Relaxed structures: In3AlAs2Sb2

In In3AlAs2Sb2, one In atom in 12 (next to 1 As and 3 Sb) was replaced by Ga, Ge or Sn. All runs used one cell of 32 atoms, in which the atoms and the lattice relaxed.

In3AlAs2Sb2 (R3m), relaxed in r2SCAN:
{"group": "R3m", "cell": {"a": 4.402, "c": 43.363}, "sites": [["Al", "3a", 0, 0, 0.9328], ["As", "3a", 0, 0, 0.2509], ["As", "3a", 0, 0, 0.5033], ["In", "3a", 0, 0, 0.1894], ["In", "3a", 0, 0, 0.4425], ["In", "3a", 0, 0, 0.686], ["Sb", "3a", 0, 0, 0.7508], ["Sb", "3a", 0, 0, 0.9943]]}

In3AlAs2Sb2 (R3m), relaxed in PBEsol:
{"group": "R3m", "cell": {"a": 4.386, "c": 43.122}, "sites": [["Al", "3a", 0, 0, 0.9322], ["As", "3a", 0, 0, 0.2512], ["As", "3a", 0, 0, 0.5035], ["In", "3a", 0, 0, 0.1896], ["In", "3a", 0, 0, 0.4428], ["In", "3a", 0, 0, 0.6859], ["Sb", "3a", 0, 0, 0.7507], ["Sb", "3a", 0, 0, 0.9941]]}

Ga substituting for In (next to 1 As and 3 Sb) in In3AlAs2Sb2 (R3m), 1 in 12, relaxed in r2SCAN:
{"group": "R3m", "cell": {"a": 8.768, "c": 43.136}, "sites": [["Al", "3a", 0, 0, 0.9329], ["Al", "9b", 0.0001, 0.5, 0.9327], ["As", "3a", 0, 0, 0.2509], ["As", "3a", 0, 0, 0.4998], ["As", "9b", 0.0001, 0.5, 0.5033], ["As", "9b", 0.0012, 0.5006, 0.2505], ["Ga", "3a", 0, 0, 0.4422], ["In", "3a", 0, 0, 0.1893], ["In", "3a", 0, 0, 0.6857], ["In", "9b", 0.0026, 0.5013, 0.1887], ["In", "9b", 0.1668, 0.3337, 0.7757], ["In", "9b", 0.1676, 0.3352, 0.0203], ["Sb", "3a", 0, 0, 0.7506], ["Sb", "3a", 0, 0, 0.9952], ["Sb", "9b", 0.0009, 0.5005, 0.9943], ["Sb", "9b", 0.1733, 0.3465, 0.0856]]}

Ga substituting for In (next to 1 As and 3 Sb) in In3AlAs2Sb2 (R3m), 1 in 12, relaxed in PBEsol:
{"group": "R3m", "cell": {"a": 8.738, "c": 42.911}, "sites": [["Al", "3a", 0, 0, 0.4324], ["Al", "9b", 0.0001, 0.5, 0.4322], ["As", "3a", 0, 0, 0], ["As", "3a", 0, 0, 0.7512], ["As", "9b", 0.0001, 0.5, 0.0034], ["As", "9b", 0.0011, 0.5006, 0.7508], ["Ga", "3a", 0, 0, 0.9424], ["In", "3a", 0, 0, 0.1857], ["In", "3a", 0, 0, 0.6894], ["In", "9b", 0.0026, 0.5013, 0.6888], ["In", "9b", 0.1669, 0.3339, 0.2758], ["In", "9b", 0.1676, 0.3352, 0.5203], ["Sb", "3a", 0, 0, 0.2505], ["Sb", "3a", 0, 0, 0.4951], ["Sb", "9b", 0.001, 0.5005, 0.4941], ["Sb", "9b", 0.1733, 0.3466, 0.5855]]}

Ge substituting for In (next to 1 As and 3 Sb) in In3AlAs2Sb2 (R3m), 1 in 12, relaxed in r2SCAN:
{"group": "R3m", "cell": {"a": 8.8, "c": 43.188}, "sites": [["Al", "3a", 0, 0, 0.5675], ["Al", "9b", 0.0003, 0.5002, 0.5678], ["As", "3a", 0, 0, 0.2488], ["As", "3a", 0, 0, 0.9995], ["As", "9b", 0.0002, 0.5001, 0.9962], ["As", "9b", 0.1673, 0.3346, 0.5825], ["Ge", "3a", 0, 0, 0.0579], ["In", "3a", 0, 0, 0.3103], ["In", "3a", 0, 0, 0.8147], ["In", "9b", 0.0023, 0.5011, 0.8138], ["In", "9b", 0.1672, 0.3344, 0.6443], ["In", "9b", 0.1682, 0.3364, 0.3901], ["Sb", "3a", 0, 0, 0.505], ["Sb", "3a", 0, 0, 0.7497], ["Sb", "9b", 0.0083, 0.5041, 0.7481], ["Sb", "9b", 0.1668, 0.3337, 0.8393]]}

Ge substituting for In (next to 1 As and 3 Sb) in In3AlAs2Sb2 (R3m), 1 in 12, relaxed in PBEsol:
{"group": "R3m", "cell": {"a": 8.765, "c": 42.976}, "sites": [["Al", "3a", 0, 0, 0.5675], ["Al", "9b", 0.0003, 0.5001, 0.568], ["As", "3a", 0, 0, 0.2487], ["As", "3a", 0, 0, 0.9994], ["As", "9b", 0.0002, 0.5001, 0.9961], ["As", "9b", 0.1672, 0.3344, 0.5824], ["Ge", "3a", 0, 0, 0.0579], ["In", "3a", 0, 0, 0.3103], ["In", "3a", 0, 0, 0.8149], ["In", "9b", 0.0027, 0.5014, 0.8138], ["In", "9b", 0.1672, 0.3344, 0.6443], ["In", "9b", 0.1684, 0.3368, 0.3901], ["Sb", "3a", 0, 0, 0.5049], ["Sb", "3a", 0, 0, 0.7499], ["Sb", "9b", 0.0083, 0.5042, 0.7481], ["Sb", "9b", 0.1669, 0.3338, 0.8394]]}

Sn substituting for In (next to 1 As and 3 Sb) in In3AlAs2Sb2 (R3m), 1 in 12, relaxed in r2SCAN:
{"group": "R3m", "cell": {"a": 8.833, "c": 43.451}, "sites": [["Al", "3a", 0, 0, 0.5675], ["Al", "9b", 0.0002, 0.5001, 0.5678], ["As", "3a", 0, 0, 0.2488], ["As", "3a", 0, 0, 0.9963], ["As", "9b", 0.0004, 0.5002, 0.9961], ["As", "9b", 0.1668, 0.3335, 0.5822], ["In", "3a", 0, 0, 0.3101], ["In", "3a", 0, 0, 0.8146], ["In", "9b", 0.0014, 0.5007, 0.8149], ["In", "9b", 0.0021, 0.501, 0.3103], ["In", "9b", 0.1688, 0.3377, 0.3897], ["Sb", "3a", 0, 0, 0.5058], ["Sb", "3a", 0, 0, 0.7496], ["Sb", "9b", 0.0007, 0.5003, 0.5062], ["Sb", "9b", 0.1689, 0.3378, 0.0828], ["Sn", "3a", 0, 0, 0.0575]]}

Sn substituting for In (next to 1 As and 3 Sb) in In3AlAs2Sb2 (R3m), 1 in 12, relaxed in PBEsol:
{"group": "R3m", "cell": {"a": 8.797, "c": 43.224}, "sites": [["Al", "3a", 0, 0, 0.4323], ["Al", "9b", 0.1667, 0.3335, 0.7654], ["As", "3a", 0, 0, 0.0037], ["As", "3a", 0, 0, 0.7513], ["As", "9b", 0.0003, 0.5001, 0.7512], ["As", "9b", 0.1669, 0.3338, 0.3374], ["In", "3a", 0, 0, 0.1853], ["In", "3a", 0, 0, 0.6899], ["In", "9b", 0.0049, 0.5024, 0.9436], ["In", "9b", 0.1675, 0.335, 0.5185], ["In", "9b", 0.1676, 0.3353, 0.0231], ["Sb", "3a", 0, 0, 0.2502], ["Sb", "3a", 0, 0, 0.4943], ["Sb", "9b", 0.0055, 0.5027, 0.2506], ["Sb", "9b", 0.167, 0.334, 0.8271], ["Sn", "3a", 0, 0, 0.9423]]}
